Relaxed structures: LaHCl2

One point defect at a time was put into LaHCl2: Cl vacancy (site 2 of 2); La vacancy; Cu interstitial. The perfect cell has 28 atoms. Its lattice was held, and the atoms relaxed.

LaHCl2 (R3m), relaxed in rVV10:
{"group": "R3m", "cell": {"a": 4.071, "c": 19.017}, "sites": [["Cl", "3a", 0, 0, 0.2391], ["Cl", "3a", 0, 0, 0.4275], ["H", "3a", 0, 0, 0.6666], ["La", "3a", 0, 0, 0.0001]]}

A neutral Cl vacancy (site 2 of 2) in LaHCl2 (R3m), 28-atom cell, spin-polarized, relaxed in rVV10:
{"group": "R3", "cell": {"a": 10.772, "c": 19.017}, "sites": [["Cl", "3a", 0, 0, 0.5715], ["Cl", "9b", 0.0461, 0.2403, 0.4279], ["Cl", "9b", 0.0483, 0.2352, 0.2395], ["Cl", "9b", 0.141, 0.712, 0.5708], ["Cl", "9b", 0.1459, 0.7167, 0.7601], ["H", "3a", 0, 0, 0.3359], ["H", "9b", 0.0489, 0.2382, 0.9985], ["H", "9b", 0.1461, 0.7134, 0.338], ["La", "3a", 0, 0, 0.9985], ["La", "9b", 0.0477, 0.2389, 0.6641], ["La", "9b", 0.1418, 0.7134, 0.0012]]}

A neutral La vacancy in LaHCl2 (R3m), 28-atom cell, spin-polarized, relaxed in rVV10:
27
Lattice="-2.0357 5.8766 -6.3392 4.0714 4.7013 6.3392 6.1071 -1.1753 -6.3392" pbc="T T T"
Cl 4.121 4.639 -8.07
H 4.027 7.137 -6.554
La 1.995 5.841 -6.467
H 2.034 3.547 -6.255
La 6.124 6.015 -6.301
H 6.055 3.674 -6.179
La 4.087 2.481 -6.098
H -0.3 6.662 -5.732
Cl 6.036 8.488 -4.786
Cl -0.006 4.923 -4.641
Cl 2.016 1.175 -4.491
Cl 4.006 4.921 -4.506
Cl 8.104 4.88 -4.477
Cl 1.941 8.136 -4.523
Cl 6.038 1.512 -4.215
Cl 8.237 2.631 -1.956
Cl 4.197 9.343 -1.877
Cl 3.779 2.45 -1.683
Cl 1.951 5.809 -1.706
Cl 6.243 5.826 -1.618
H 9.257 3.311 -1.475
Cl -0.135 2.251 -1.407
H 1.993 8.181 -0.113
La 3.983 7.183 -0.001
La 5.89 3.546 0.096
H 3.938 4.766 0.141
La 1.87 3.6 0.216

A neutral Cu interstitial in LaHCl2 (R3m), 28-atom cell, spin-polarized, relaxed in rVV10:
{"group": "R3", "cell": {"a": 10.772, "c": 19.017}, "sites": [["Cl", "3a", 0, 0, 0.5707], ["Cl", "3a", 0, 0, 0.76], ["Cl", "9b", 0.0452, 0.229, 0.2454], ["Cl", "9b", 0.0531, 0.2664, 0.436], ["Cl", "9b", 0.1427, 0.7103, 0.5757], ["Cl", "9b", 0.1442, 0.7166, 0.765], ["Cu", "3a", 0, 0, 0.4484], ["H", "3a", 0, 0, 0.3595], ["H", "9b", 0.0473, 0.2369, 0.0032], ["H", "9b", 0.1443, 0.7146, 0.3332], ["La", "3a", 0, 0, 0.0038], ["La", "9b", 0.0501, 0.2402, 0.6671], ["La", "9b", 0.1405, 0.7146, 0.0069]]}
